Computed properties of AuInSn4 (I-4m2)

This crystal was built from AuAgSn4 (I-4m2) by replacing Ag by In.

r2SCAN: meta-GGA DFT (VASP), gave the structure
PBEsol: plane-wave DFT (VASP), relaxed for itself
SevenNet-l3i5: machine-learned potential, relaxed for itself
BEEF-vdW: plane-wave DFT (VASP), relaxed for itself

Computing times, on virtual CPUs of a shared Intel Xeon server
Method | k-points | One run
r2SCAN (VASP) | 10×10×10 | not given
r2SCAN (GPAW) | 10×10×10 | 4.7 min on 8 CPUs
PBEsol (VASP) | 10×10×10 | not given
BEEF-vdW (VASP) | 10×10×10 | not given
LAK (VASP) | 10×10×10 | not given
SevenNet-l3i5 | n/a | under 1 s on 1 CPU
One run is the wall time to compute the 6-atom cell from scratch, at fixed geometry with those k-points, plus any analysis of its bands, orbitals and charges, which differs between methods.

A machine-learned potential finds that this structure, once disturbed, distorts and gains at least 32 meV per atom. BEEF-vdW is a GGA with nonlocal correlation for dispersion forces, fitted with surface chemistry in mind. The density of states is a broadened average over interpolated bands, and can be 20% or more from the value at the Fermi level itself.

The crystal is tetragonal (I-4m2). Its primitive cell in extended XYZ format, in Å:
6
Lattice="-2.8759 2.8759 4.7255 2.8759 -2.8759 4.7255 2.8759 2.8759 -4.7255" pbc="T T T"
In 0 0 0
Sn 0 0 3.144
Sn 0 0 6.307
Sn 0 2.876 0.472
Sn 0 2.876 4.254
Au 2.876 0 2.363

At 0 K, SevenNet-l3i5 finds a vibration that is very soft or unstable. In r2SCAN it is unstable against its elements.

Property | Method and value
Formation energy (eV/atom) | r2SCAN gives 0.082, PBEsol gives −0.017, SevenNet-l3i5 gives 0.005, BEEF-vdW gives 0.043
Volume per atom (Å³) | r2SCAN gives 26.06, PBEsol gives 25.07, SevenNet-l3i5 gives 26.67, BEEF-vdW gives 27.89
Density of states at E_F (states/eV per atom) | r2SCAN gives 0.53, PBEsol gives 0.54, BEEF-vdW gives 0.60

It has no band gap in r2SCAN.